SrAu2P2 (I4/mmm)

SrAu2P2 was derived from SrNi2P2 (I4/mmm) by replacing Ni by Au.

r2SCAN: meta-GGA DFT (our DFT code), gave the structure
HSE06: hybrid DFT (our DFT code), relaxed for itself
PBEsol: plane-wave DFT (our DFT code), relaxed for itself
RPA@r2SCAN: random-phase approximation (VASP), at the r2SCAN geometry

Computing times, on virtual CPUs of a shared AMD EPYC server
Method | k-points | One run
r2SCAN (our DFT code) | 10×10×10 | 42 s on 1 CPU
r2SCAN (VASP) | 10×10×10 | not given
PBEsol (our DFT code) | 10×10×10 | 29 s on 1 CPU
r2SCAN (our DFT code, second run) | 10×10×10 | 25 s on 1 CPU
mBEEF (VASP) | 10×10×10 | not given
HSE06 (our DFT code) | 8×8×8 | 31 s on 6 CPUs
RPA@r2SCAN (VASP) | n/a | not given
One run is the wall time to compute the 5-atom cell from scratch, at fixed geometry with those k-points, plus any analysis of its bands, orbitals and charges, which differs between methods. The RPA's time for a cell covers about twenty starts of its program, on the primitive cell and several k-meshes, which count as one run.

A machine-learned potential finds that this structure, once disturbed, distorts and gains at least 88 meV per atom. The formation energy's elemental references include orthorhombic P. The RPA's numerical error is about 5 meV per atom in a crystal with a clear gap and 15 in one without, or at times three times that, so it doesn't resolve smaller differences. HSE06 tends to make a metal's bands too wide and its moments too large, so a GGA is often nearer to measurement. The density of states is a broadened average over interpolated bands, and can be 20% or more from the value at the Fermi level itself.

The crystal is tetragonal (I4/mmm). Its primitive cell in fractional coordinates:
a, b, c = 4.493, 4.493, 5.898 Å; α, β, γ = 112.39°, 67.61°, 90°
P 0.3879 0.6121 0.2241
P 0.6121 0.3879 0.7759
Au 0.75 0.75 0.5
Au 0.25 0.25 0.5
Sr 0 0 0

Property | r2SCAN | HSE06 | PBEsol | RPA@r2SCAN
Formation energy (eV/atom) | −0.494 | −0.450 | −0.486 | −0.412
Volume per atom (Å³) | 20.06 | 19.96 | 19.40 | n/a
Density of states at E_F (states/eV per atom) | 0.19 | 0.18 | 0.30 | n/a
Highest phonon at Γ (cm⁻¹) | n/a | 400 | 386 | n/a

It has no band gap in r2SCAN. It has none in HSE06 either. SG4 in the program VASP has no result, as it relaxes the parent to another structure.

At 0 K, PBEsol finds it unstable, with imaginary vibration at the zone centre (down to 51i cm⁻¹).